Relaxed structures: YTaW4

One point defect at a time was put into YTaW4: Y vacancy; Ta-on-W antisite. The perfect cell has 24 atoms. Its lattice was held, and the atoms relaxed.

A neutral Y vacancy in YTaW4 (F-43m), 24-atom cell, relaxed in PBEsol (VASP):
{"group": "P-43m", "cell": {"a": 7.584}, "sites": [["Ta", "4e", 0.2519, 0.2519, 0.7481], ["W", "4e", 0.1263, 0.1263, 0.1263], ["W", "12i", 0.1294, 0.3772, 0.3772], ["Y", "3d", 0, 0, 0.5]]}

A neutral Ta-on-W antisite in YTaW4 (F-43m), 24-atom cell, relaxed in PBEsol (VASP):
{"group": "R3m", "cell": {"a": 10.725, "c": 13.135}, "sites": [["Ta", "3a", 0, 0, 0.1249], ["Ta", "3a", 0, 0, 0.7494], ["Ta", "9b", 0.1674, 0.3348, 0.0833], ["W", "9b", 0.0834, 0.1669, 0.2934], ["W", "9b", 0.1667, 0.3334, 0.4584], ["W", "9b", 0.167, 0.0835, 0.9566], ["W", "18c", 0, 0.25, 0.625], ["Y", "3a", 0, 0, 0.501], ["Y", "9b", 0.0002, 0.5001, 0.4999]]}
